Relaxed structures: YNi4Sb2

Films of YNi4Sb2 with (100) faces were cut to different thicknesses. Each has the bulk's composition, and bare surfaces. Indices refer to the conventional cell of the ordered crystal (P42/mnm). The in-plane lattice was held at the bulk's, and all atoms relaxed.

YNi4Sb2 (P42/mnm), relaxed in PBEsol:
{"group": "P4_2/mnm", "cell": {"a": 7.414, "c": 4.006}, "sites": [["Ni", "8i", 0.094, 0.3624, 0.5], ["Sb", "4f", 0.2168, 0.7832, 0.5], ["Y", "2a", 0, 0, 0]]}

YNi4Sb2 (P42/mnm), relaxed in r2SCAN+rVV10:
{"group": "P4_2/mnm", "cell": {"a": 7.461, "c": 4.0}, "sites": [["Ni", "8i", 0.0924, 0.3626, 0.5], ["Sb", "4f", 0.2175, 0.7825, 0.5], ["Y", "2a", 0, 0, 0]]}

The (100) surface of YNi4Sb2 (P42/mnm), 3.7 Å film, relaxed in r2SCAN:
7
Lattice="7.4964 0 0 0 4.0081 0 0 0 16.2146" pbc="T T F"
Sb 5.682 2.004 6.432
Ni 4.581 0 7.329
Ni 2.797 2.004 7.477
Y 0 0 8.107
Ni 4.699 2.004 8.737
Ni 2.916 0 8.886
Sb 1.814 2.004 9.783

The (100) surface of YNi4Sb2 (P42/mnm), 3.7 Å film, relaxed in PBEsol:
7
Lattice="7.4136 0 0 0 4.0058 0 0 0 16.2146" pbc="T T F"
Sb 5.627 2.003 6.438
Ni 4.519 0 7.314
Ni 2.758 2.003 7.476
Y 0 0 8.107
Ni 4.655 2.003 8.739
Ni 2.895 0 8.901
Sb 1.786 2.003 9.777

The (100) surface of YNi4Sb2 (P42/mnm), 3.7 Å film, relaxed in r2SCAN+rVV10:
7
Lattice="7.4603 0 0 0 4.0001 0 0 0 16.2146" pbc="T T F"
Sb 5.652 2 6.428
Ni 4.55 0 7.322
Ni 2.78 2 7.476
Y 0 0 8.107
Ni 4.681 2 8.738
Ni 2.91 0 8.893
Sb 1.808 2 9.786

The (100) surface of YNi4Sb2 (P42/mnm), 7.4 Å film, relaxed in r2SCAN:
14
Lattice="7.4964 0 0 0 4.0081 0 0 0 19.9214" pbc="T T F"
Sb 5.317 2.004 6.189
Ni 4.569 0 7.454
Ni 3.124 2.004 7.554
Y 7.197 0 7.992
Ni 5.074 2.004 8.886
Ni 3.12 0 9.274
Sb 1.583 2.004 9.444
Sb 5.331 0 10.477
Ni 6.869 2.004 10.647
Ni 1.326 0 11.035
Y 3.449 2.004 11.929
Ni 6.873 0 12.368
Ni 0.821 2.004 12.467
Sb 1.569 0 13.732

The (100) surface of YNi4Sb2 (P42/mnm), 7.4 Å film, relaxed in PBEsol:
14
Lattice="7.4136 0 0 0 4.0058 0 0 0 19.9214" pbc="T T F"
Sb 5.267 2.003 6.21
Ni 4.527 0 7.448
Ni 3.069 2.003 7.562
Y 7.154 0 8.017
Ni 5.031 2.003 8.875
Ni 3.057 0 9.239
Sb 1.55 2.003 9.475
Sb 5.257 0 10.446
Ni 6.764 2.003 10.683
Ni 1.324 0 11.047
Y 3.447 2.003 11.904
Ni 6.775 0 12.359
Ni 0.82 2.003 12.473
Sb 1.561 0 13.712

The (100) surface of YNi4Sb2 (P42/mnm), 7.4 Å film, relaxed in r2SCAN+rVV10:
14
Lattice="7.4603 0 0 0 4.0001 0 0 0 19.9214" pbc="T T F"
Sb 5.296 2 6.199
Ni 4.544 0 7.459
Ni 3.094 2 7.553
Y 7.184 0 7.987
Ni 5.043 2 8.885
Ni 3.101 0 9.273
Sb 1.579 2 9.459
Sb 5.309 0 10.462
Ni 6.831 2 10.649
Ni 1.313 0 11.037
Y 3.454 2 11.935
Ni 6.824 0 12.369
Ni 0.814 2 12.463
Sb 1.566 0 13.722

The (100) surface of YNi4Sb2 (P42/mnm), 11.1 Å film, relaxed in r2SCAN:
21
Lattice="7.4964 0 0 0 4.0081 0 0 0 23.6281" pbc="T T F"
Sb 5.545 2.004 6.165
Y 0.327 0 7.254
Ni 5.04 0 7.606
Ni 6.58 2.004 8.512
Ni 4.136 2.004 8.705
Sb 1.542 2.004 9.453
Ni 3.054 0 9.561
Sb 5.563 0 10.046
Ni 6.812 2.004 10.895
Ni 1.045 0 11.129
Y 3.748 2.004 11.814
Ni 6.451 0 12.499
Ni 0.684 2.004 12.734
Sb 1.933 0 13.582
Ni 4.442 0 14.068
Sb 5.954 2.004 14.175
Ni 3.361 2.004 14.923
Ni 0.916 2.004 15.116
Ni 2.456 0 16.022
Y 7.17 0 16.374
Sb 1.951 2.004 17.463

The (100) surface of YNi4Sb2 (P42/mnm), 11.1 Å film, relaxed in PBEsol:
21
Lattice="7.4136 0 0 0 4.0058 0 0 0 23.6281" pbc="T T F"
Sb 5.457 2.003 6.217
Y 0.334 0 7.374
Ni 4.948 0 7.627
Ni 3.923 2.003 8.552
Ni 6.423 2.003 8.573
Ni 2.988 0 9.541
Sb 1.464 2.003 9.523
Sb 5.46 0 10.057
Ni 6.638 2.003 10.965
Ni 1.002 0 11.103
Y 3.707 2.003 11.814
Ni 6.411 0 12.525
Ni 0.775 2.003 12.663
Sb 1.954 0 13.571
Ni 4.425 0 14.087
Sb 5.95 2.003 14.105
Ni 0.991 2.003 15.055
Ni 3.49 2.003 15.076
Ni 2.465 0 16.001
Y 7.08 0 16.254
Sb 1.956 2.003 17.411

The (100) surface of YNi4Sb2 (P42/mnm), 11.1 Å film, relaxed in r2SCAN+rVV10:
21
Lattice="7.4603 0 0 0 4.0001 0 0 0 23.6281" pbc="T T F"
Sb 5.515 2 6.184
Y 0.342 0 7.277
Ni 5.003 0 7.618
Ni 6.537 2 8.53
Ni 4.09 2 8.692
Sb 1.523 2 9.473
Ni 3.033 0 9.566
Sb 5.53 0 10.05
Ni 6.759 2 10.91
Ni 1.035 0 11.128
Y 3.73 2 11.814
Ni 6.426 0 12.5
Ni 0.701 2 12.718
Sb 1.93 0 13.578
Ni 4.427 0 14.062
Sb 5.937 2 14.155
Ni 3.371 2 14.936
Ni 0.924 2 15.098
Ni 2.457 0 16.01
Y 7.118 0 16.351
Sb 1.946 2 17.444
